Relaxed structures: Ga3Al2AsSb4

A uniaxial stress strained Ga3Al2AsSb4 along [010]. Positive strain is tensile. Indices refer to the conventional cell of the ordered crystal (Imm2). On the tetragonal axes of the simpler crystal in which Al and Ga aren't told apart, [010] is of the type <100>. The atoms and the rest of the lattice relaxed, so that the only stress is the imposed one.

Ga3Al2AsSb4 (Imm2), relaxed in HSE06 (our DFT code):
{"group": "Imm2", "cell": {"a": 4.284, "b": 4.288, "c": 30.262}, "sites": [["Al", "2a", 0, 0, 0.5943], ["Al", "2a", 0, 0, 0.8], ["As", "2b", 0, 0.5, 0.0503], ["Ga", "2a", 0, 0, 0.0053], ["Ga", "2a", 0, 0, 0.197], ["Ga", "2a", 0, 0, 0.4031], ["Sb", "2b", 0, 0.5, 0.2483], ["Sb", "2b", 0, 0.5, 0.4542], ["Sb", "2b", 0, 0.5, 0.6458], ["Sb", "2b", 0, 0.5, 0.8517]]}

Ga3Al2AsSb4 (Imm2), relaxed in r2SCAN-L (VASP):
{"group": "Imm2", "cell": {"a": 4.291, "b": 4.3, "c": 30.214}, "sites": [["Al", "2b", 0, 0.5, 0.5944], ["Al", "2b", 0, 0.5, 0.7998], ["As", "2a", 0, 0, 0.0506], ["Ga", "2b", 0, 0.5, 0.0058], ["Ga", "2b", 0, 0.5, 0.1968], ["Ga", "2b", 0, 0.5, 0.4031], ["Sb", "2a", 0, 0, 0.2481], ["Sb", "2a", 0, 0, 0.4543], ["Sb", "2a", 0, 0, 0.6456], ["Sb", "2a", 0, 0, 0.8515]]}

Ga3Al2AsSb4 (Imm2), -1.5% uniaxial strain along [010], relaxed in HSE06 (our DFT code):
{"group": "Imm2", "cell": {"a": 4.224, "b": 4.287, "c": 30.455}, "sites": [["Al", "2b", 0, 0.5, 0.2002], ["Al", "2b", 0, 0.5, 0.4059], ["As", "2a", 0, 0, 0.4496], ["Ga", "2b", 0, 0.5, 0.5972], ["Ga", "2b", 0, 0.5, 0.8032], ["Ga", "2b", 0, 0.5, 0.9949], ["Sb", "2a", 0, 0, 0.0457], ["Sb", "2a", 0, 0, 0.2515], ["Sb", "2a", 0, 0, 0.648], ["Sb", "2a", 0, 0, 0.8539]]}

Ga3Al2AsSb4 (Imm2), -1.5% uniaxial strain along [010], relaxed in PBEsol (our DFT code):
{"group": "Imm2", "cell": {"a": 4.216, "b": 4.279, "c": 30.266}, "sites": [["Al", "2a", 0, 0, 0.2002], ["Al", "2a", 0, 0, 0.4061], ["As", "2b", 0, 0.5, 0.4498], ["Ga", "2a", 0, 0, 0.597], ["Ga", "2a", 0, 0, 0.8033], ["Ga", "2a", 0, 0, 0.9949], ["Sb", "2b", 0, 0.5, 0.0455], ["Sb", "2b", 0, 0.5, 0.2516], ["Sb", "2b", 0, 0.5, 0.6477], ["Sb", "2b", 0, 0.5, 0.8539]]}

Ga3Al2AsSb4 (Imm2), -1.5% uniaxial strain along [010], relaxed in r2SCAN (our DFT code):
{"group": "Imm2", "cell": {"a": 4.227, "b": 4.288, "c": 30.384}, "sites": [["Al", "2a", 0, 0, 0.2002], ["Al", "2a", 0, 0, 0.4061], ["As", "2b", 0, 0.5, 0.4497], ["Ga", "2a", 0, 0, 0.597], ["Ga", "2a", 0, 0, 0.8033], ["Ga", "2a", 0, 0, 0.9949], ["Sb", "2b", 0, 0.5, 0.0456], ["Sb", "2b", 0, 0.5, 0.2516], ["Sb", "2b", 0, 0.5, 0.6478], ["Sb", "2b", 0, 0.5, 0.8539]]}

Ga3Al2AsSb4 (Imm2), -1.5% uniaxial strain along [010], relaxed in r2SCAN-L (VASP):
{"group": "Imm2", "cell": {"a": 4.236, "b": 4.293, "c": 30.403}, "sites": [["Al", "2b", 0, 0.5, 0.2005], ["Al", "2b", 0, 0.5, 0.4059], ["As", "2a", 0, 0, 0.4492], ["Ga", "2b", 0, 0.5, 0.5971], ["Ga", "2b", 0, 0.5, 0.8034], ["Ga", "2b", 0, 0.5, 0.9944], ["Sb", "2a", 0, 0, 0.0454], ["Sb", "2a", 0, 0, 0.2517], ["Sb", "2a", 0, 0, 0.6483], ["Sb", "2a", 0, 0, 0.8542]]}

Ga3Al2AsSb4 (Imm2), -0.75% uniaxial strain along [010], relaxed in HSE06 (our DFT code):
{"group": "Imm2", "cell": {"a": 4.256, "b": 4.285, "c": 30.359}, "sites": [["Al", "2a", 0, 0, 0.2001], ["Al", "2a", 0, 0, 0.4058], ["As", "2b", 0, 0.5, 0.4497], ["Ga", "2a", 0, 0, 0.597], ["Ga", "2a", 0, 0, 0.8031], ["Ga", "2a", 0, 0, 0.9948], ["Sb", "2b", 0, 0.5, 0.0458], ["Sb", "2b", 0, 0.5, 0.2516], ["Sb", "2b", 0, 0.5, 0.6481], ["Sb", "2b", 0, 0.5, 0.854]]}

Ga3Al2AsSb4 (Imm2), -0.75% uniaxial strain along [010], relaxed in PBEsol (our DFT code):
{"group": "Imm2", "cell": {"a": 4.248, "b": 4.278, "c": 30.163}, "sites": [["Al", "2a", 0, 0, 0.2], ["Al", "2a", 0, 0, 0.406], ["As", "2b", 0, 0.5, 0.4498], ["Ga", "2a", 0, 0, 0.5968], ["Ga", "2a", 0, 0, 0.8032], ["Ga", "2a", 0, 0, 0.9947], ["Sb", "2b", 0, 0.5, 0.0456], ["Sb", "2b", 0, 0.5, 0.2518], ["Sb", "2b", 0, 0.5, 0.6479], ["Sb", "2b", 0, 0.5, 0.8541]]}

Ga3Al2AsSb4 (Imm2), -0.75% uniaxial strain along [010], relaxed in r2SCAN (our DFT code):
{"group": "Imm2", "cell": {"a": 4.26, "b": 4.287, "c": 30.286}, "sites": [["Al", "2a", 0, 0, 0.2001], ["Al", "2a", 0, 0, 0.406], ["As", "2b", 0, 0.5, 0.4497], ["Ga", "2a", 0, 0, 0.5968], ["Ga", "2a", 0, 0, 0.8032], ["Ga", "2a", 0, 0, 0.9948], ["Sb", "2b", 0, 0.5, 0.0457], ["Sb", "2b", 0, 0.5, 0.2517], ["Sb", "2b", 0, 0.5, 0.648], ["Sb", "2b", 0, 0.5, 0.8541]]}

Ga3Al2AsSb4 (Imm2), -0.75% uniaxial strain along [010], relaxed in r2SCAN-L (VASP):
{"group": "Imm2", "cell": {"a": 4.268, "b": 4.292, "c": 30.312}, "sites": [["Al", "2a", 0, 0, 0.2003], ["Al", "2a", 0, 0, 0.4058], ["As", "2b", 0, 0.5, 0.4493], ["Ga", "2a", 0, 0, 0.597], ["Ga", "2a", 0, 0, 0.8032], ["Ga", "2a", 0, 0, 0.9943], ["Sb", "2b", 0, 0.5, 0.0456], ["Sb", "2b", 0, 0.5, 0.2518], ["Sb", "2b", 0, 0.5, 0.6484], ["Sb", "2b", 0, 0.5, 0.8543]]}

Ga3Al2AsSb4 (Imm2), +0.75% uniaxial strain along [010], relaxed in HSE06 (our DFT code):
{"group": "Imm2", "cell": {"a": 4.284, "b": 4.321, "c": 30.164}, "sites": [["Al", "2b", 0, 0.5, 0.5944], ["Al", "2b", 0, 0.5, 0.8001], ["As", "2a", 0, 0, 0.0502], ["Ga", "2b", 0, 0.5, 0.0054], ["Ga", "2b", 0, 0.5, 0.1971], ["Ga", "2b", 0, 0.5, 0.4032], ["Sb", "2a", 0, 0, 0.2482], ["Sb", "2a", 0, 0, 0.4541], ["Sb", "2a", 0, 0, 0.6457], ["Sb", "2a", 0, 0, 0.8516]]}

Ga3Al2AsSb4 (Imm2), +0.75% uniaxial strain along [010], relaxed in PBEsol (our DFT code):
{"group": "Imm2", "cell": {"a": 4.276, "b": 4.313, "c": 29.952}, "sites": [["Al", "2b", 0, 0.5, 0.5941], ["Al", "2b", 0, 0.5, 0.8002], ["As", "2a", 0, 0, 0.05], ["Ga", "2b", 0, 0.5, 0.0055], ["Ga", "2b", 0, 0.5, 0.197], ["Ga", "2b", 0, 0.5, 0.4035], ["Sb", "2a", 0, 0, 0.248], ["Sb", "2a", 0, 0, 0.4542], ["Sb", "2a", 0, 0, 0.6456], ["Sb", "2a", 0, 0, 0.8519]]}

Ga3Al2AsSb4 (Imm2), +0.75% uniaxial strain along [010], relaxed in r2SCAN (our DFT code):
{"group": "Imm2", "cell": {"a": 4.286, "b": 4.324, "c": 30.087}, "sites": [["Al", "2a", 0, 0, 0.5942], ["Al", "2a", 0, 0, 0.8002], ["As", "2b", 0, 0.5, 0.0501], ["Ga", "2a", 0, 0, 0.0055], ["Ga", "2a", 0, 0, 0.197], ["Ga", "2a", 0, 0, 0.4034], ["Sb", "2b", 0, 0.5, 0.2481], ["Sb", "2b", 0, 0.5, 0.4542], ["Sb", "2b", 0, 0.5, 0.6456], ["Sb", "2b", 0, 0.5, 0.8518]]}

Ga3Al2AsSb4 (Imm2), +0.75% uniaxial strain along [010], relaxed in r2SCAN-L (VASP):
{"group": "Imm2", "cell": {"a": 4.29, "b": 4.332, "c": 30.115}, "sites": [["Al", "2a", 0, 0, 0.5945], ["Al", "2a", 0, 0, 0.7999], ["As", "2b", 0, 0.5, 0.0505], ["Ga", "2a", 0, 0, 0.0058], ["Ga", "2a", 0, 0, 0.1969], ["Ga", "2a", 0, 0, 0.4032], ["Sb", "2b", 0, 0.5, 0.248], ["Sb", "2b", 0, 0.5, 0.4542], ["Sb", "2b", 0, 0.5, 0.6454], ["Sb", "2b", 0, 0.5, 0.8514]]}

Ga3Al2AsSb4 (Imm2), +1.5% uniaxial strain along [010], relaxed in HSE06 (our DFT code):
{"group": "Imm2", "cell": {"a": 4.283, "b": 4.353, "c": 30.065}, "sites": [["Al", "2a", 0, 0, 0.5945], ["Al", "2a", 0, 0, 0.8002], ["As", "2b", 0, 0.5, 0.0501], ["Ga", "2a", 0, 0, 0.0055], ["Ga", "2a", 0, 0, 0.1972], ["Ga", "2a", 0, 0, 0.4033], ["Sb", "2b", 0, 0.5, 0.2481], ["Sb", "2b", 0, 0.5, 0.454], ["Sb", "2b", 0, 0.5, 0.6455], ["Sb", "2b", 0, 0.5, 0.8515]]}

Ga3Al2AsSb4 (Imm2), +1.5% uniaxial strain along [010], relaxed in PBEsol (our DFT code):
{"group": "Imm2", "cell": {"a": 4.275, "b": 4.345, "c": 29.844}, "sites": [["Al", "2a", 0, 0, 0.5942], ["Al", "2a", 0, 0, 0.8003], ["As", "2b", 0, 0.5, 0.0499], ["Ga", "2a", 0, 0, 0.0056], ["Ga", "2a", 0, 0, 0.1971], ["Ga", "2a", 0, 0, 0.4036], ["Sb", "2b", 0, 0.5, 0.2479], ["Sb", "2b", 0, 0.5, 0.4541], ["Sb", "2b", 0, 0.5, 0.6455], ["Sb", "2b", 0, 0.5, 0.8518]]}

Ga3Al2AsSb4 (Imm2), +1.5% uniaxial strain along [010], relaxed in r2SCAN (our DFT code):
{"group": "Imm2", "cell": {"a": 4.285, "b": 4.356, "c": 29.985}, "sites": [["Al", "2a", 0, 0, 0.5943], ["Al", "2a", 0, 0, 0.8003], ["As", "2b", 0, 0.5, 0.05], ["Ga", "2a", 0, 0, 0.0056], ["Ga", "2a", 0, 0, 0.1971], ["Ga", "2a", 0, 0, 0.4035], ["Sb", "2b", 0, 0.5, 0.248], ["Sb", "2b", 0, 0.5, 0.4541], ["Sb", "2b", 0, 0.5, 0.6454], ["Sb", "2b", 0, 0.5, 0.8517]]}

Ga3Al2AsSb4 (Imm2), +1.5% uniaxial strain along [010], relaxed in r2SCAN-L (VASP):
{"group": "Imm2", "cell": {"a": 4.288, "b": 4.365, "c": 30.014}, "sites": [["Al", "2b", 0, 0.5, 0.5946], ["Al", "2b", 0, 0.5, 0.8001], ["As", "2a", 0, 0, 0.0504], ["Ga", "2b", 0, 0.5, 0.0059], ["Ga", "2b", 0, 0.5, 0.197], ["Ga", "2b", 0, 0.5, 0.4033], ["Sb", "2a", 0, 0, 0.248], ["Sb", "2a", 0, 0, 0.4541], ["Sb", "2a", 0, 0, 0.6453], ["Sb", "2a", 0, 0, 0.8512]]}

Ga3Al2AsSb4 (Imm2), +1.5% uniaxial strain along [010], other dimensions held, relaxed in HSE06 (our DFT code):
{"group": "Imm2", "cell": {"a": 4.284, "b": 4.353, "c": 30.262}, "sites": [["Al", "2b", 0, 0.5, 0.5945], ["Al", "2b", 0, 0.5, 0.8002], ["As", "2a", 0, 0, 0.0501], ["Ga", "2b", 0, 0.5, 0.0055], ["Ga", "2b", 0, 0.5, 0.1972], ["Ga", "2b", 0, 0.5, 0.4033], ["Sb", "2a", 0, 0, 0.2481], ["Sb", "2a", 0, 0, 0.454], ["Sb", "2a", 0, 0, 0.6456], ["Sb", "2a", 0, 0, 0.8515]]}

Ga3Al2AsSb4 (Imm2), +1.5% uniaxial strain along [010], other dimensions held, relaxed in PBEsol (our DFT code):
{"group": "Imm2", "cell": {"a": 4.277, "b": 4.345, "c": 30.058}, "sites": [["Al", "2a", 0, 0, 0.5943], ["Al", "2a", 0, 0, 0.8003], ["As", "2b", 0, 0.5, 0.0499], ["Ga", "2a", 0, 0, 0.0056], ["Ga", "2a", 0, 0, 0.1971], ["Ga", "2a", 0, 0, 0.4035], ["Sb", "2b", 0, 0.5, 0.2479], ["Sb", "2b", 0, 0.5, 0.4541], ["Sb", "2b", 0, 0.5, 0.6455], ["Sb", "2b", 0, 0.5, 0.8518]]}

Ga3Al2AsSb4 (Imm2), +1.5% uniaxial strain along [010], other dimensions held, relaxed in r2SCAN (our DFT code):
{"group": "Imm2", "cell": {"a": 4.287, "b": 4.356, "c": 30.187}, "sites": [["Al", "2b", 0, 0.5, 0.5943], ["Al", "2b", 0, 0.5, 0.8003], ["As", "2a", 0, 0, 0.05], ["Ga", "2b", 0, 0.5, 0.0055], ["Ga", "2b", 0, 0.5, 0.1971], ["Ga", "2b", 0, 0.5, 0.4035], ["Sb", "2a", 0, 0, 0.248], ["Sb", "2a", 0, 0, 0.4541], ["Sb", "2a", 0, 0, 0.6455], ["Sb", "2a", 0, 0, 0.8517]]}

Ga3Al2AsSb4 (Imm2), +1.5% uniaxial strain along [010], other dimensions held, relaxed in r2SCAN-L (VASP):
{"group": "Imm2", "cell": {"a": 4.291, "b": 4.365, "c": 30.216}, "sites": [["Al", "2a", 0, 0, 0.5946], ["Al", "2a", 0, 0, 0.8001], ["As", "2b", 0, 0.5, 0.0505], ["Ga", "2a", 0, 0, 0.0059], ["Ga", "2a", 0, 0, 0.197], ["Ga", "2a", 0, 0, 0.4033], ["Sb", "2b", 0, 0.5, 0.248], ["Sb", "2b", 0, 0.5, 0.4541], ["Sb", "2b", 0, 0.5, 0.6454], ["Sb", "2b", 0, 0.5, 0.8512]]}
